Relaxed structures: SiGe

Shear strain was applied to SiGe between [001] and [110]. The strain is the decrease of the right angle between them, in hundredths of a radian. Only the atoms relaxed in the strained cells.

SiGe (F-43m), relaxed in vdW-DF3-opt2 (Quantum ESPRESSO):
{"group": "F-43m", "cell": {"a": 5.561}, "sites": [["Ge", "4a", 0, 0, 0], ["Si", "4c", 0.25, 0.25, 0.25]]}

SiGe (F-43m), +1.5% shear strain between [001] and [110], relaxed in r2SCAN (VASP):
{"group": "Cm", "cell": {"a": 6.741, "b": 3.92, "c": 3.92, "beta": 124.69}, "sites": [["Ge", "2a", 0, 0, 0.9987], ["Si", "2a", 0.25, 0.5, 0.2513]]}

SiGe (F-43m), +1.5% shear strain between [001] and [110], relaxed in PBEsol (Quantum ESPRESSO):
{"group": "Cm", "cell": {"a": 6.735, "b": 3.916, "c": 3.916, "beta": 124.69}, "sites": [["Ge", "2a", 0, 0, 0.9986], ["Si", "2a", 0.25, 0.5, 0.2514]]}

SiGe (F-43m), +1.5% shear strain between [001] and [110], relaxed in vdW-DF3-opt2 (Quantum ESPRESSO):
{"group": "Cm", "cell": {"a": 6.763, "b": 3.932, "c": 3.932, "beta": 124.69}, "sites": [["Ge", "2a", 0.5, 0.5, 0.0013], ["Si", "2a", 0.25, 0, 0.7487]]}

SiGe (F-43m), +1.5% shear strain between [001] and [110], relaxed in vdW-DF-cx (SIESTA):
{"group": "Cm", "cell": {"a": 6.809, "b": 3.959, "c": 3.959, "beta": 124.69}, "sites": [["Ge", "2a", 0.5, 0.5, 0.0014], ["Si", "2a", 0.25, 0, 0.7486]]}

SiGe (F-43m), +3% shear strain between [001] and [110], relaxed in r2SCAN (VASP):
{"group": "Cm", "cell": {"a": 6.693, "b": 3.92, "c": 3.92, "beta": 124.11}, "sites": [["Ge", "2a", 0.0001, 0, 0.9975], ["Si", "2a", 0.2499, 0.5, 0.2525]]}

SiGe (F-43m), +3% shear strain between [001] and [110], relaxed in PBEsol (Quantum ESPRESSO):
{"group": "Cm", "cell": {"a": 6.687, "b": 3.916, "c": 3.916, "beta": 124.11}, "sites": [["Ge", "2a", 0.0001, 0, 0.9973], ["Si", "2a", 0.2499, 0.5, 0.2527]]}

SiGe (F-43m), +3% shear strain between [001] and [110], relaxed in vdW-DF3-opt2 (Quantum ESPRESSO):
{"group": "Cm", "cell": {"a": 6.715, "b": 3.932, "c": 3.933, "beta": 124.11}, "sites": [["Ge", "2a", 0.4999, 0.5, 0.0026], ["Si", "2a", 0.2501, 0, 0.7474]]}

SiGe (F-43m), +3% shear strain between [001] and [110], relaxed in vdW-DF-cx (SIESTA):
{"group": "Cm", "cell": {"a": 6.761, "b": 3.959, "c": 3.96, "beta": 124.11}, "sites": [["Ge", "2a", 0.4999, 0.5, 0.0027], ["Si", "2a", 0.2501, 0, 0.7473]]}

SiGe (F-43m), +4.5% shear strain between [001] and [110], relaxed in r2SCAN (VASP):
{"group": "Cm", "cell": {"a": 6.646, "b": 3.92, "c": 3.921, "beta": 123.54}, "sites": [["Ge", "2a", 0.0002, 0, 0.9963], ["Si", "2a", 0.2498, 0.5, 0.2537]]}

SiGe (F-43m), +4.5% shear strain between [001] and [110], relaxed in PBEsol (Quantum ESPRESSO):
{"group": "Cm", "cell": {"a": 6.639, "b": 3.916, "c": 3.917, "beta": 123.54}, "sites": [["Ge", "2a", 0.0002, 0, 0.996], ["Si", "2a", 0.2498, 0.5, 0.254]]}

SiGe (F-43m), +4.5% shear strain between [001] and [110], relaxed in vdW-DF3-opt2 (Quantum ESPRESSO):
{"group": "Cm", "cell": {"a": 6.667, "b": 3.932, "c": 3.933, "beta": 123.54}, "sites": [["Ge", "2a", 0.4998, 0.5, 0.0039], ["Si", "2a", 0.2502, 0, 0.7461]]}

SiGe (F-43m), +4.5% shear strain between [001] and [110], relaxed in vdW-DF-cx (SIESTA):
{"group": "Cm", "cell": {"a": 6.712, "b": 3.959, "c": 3.96, "beta": 123.54}, "sites": [["Ge", "2a", 0.4998, 0.5, 0.004], ["Si", "2a", 0.2502, 0, 0.746]]}
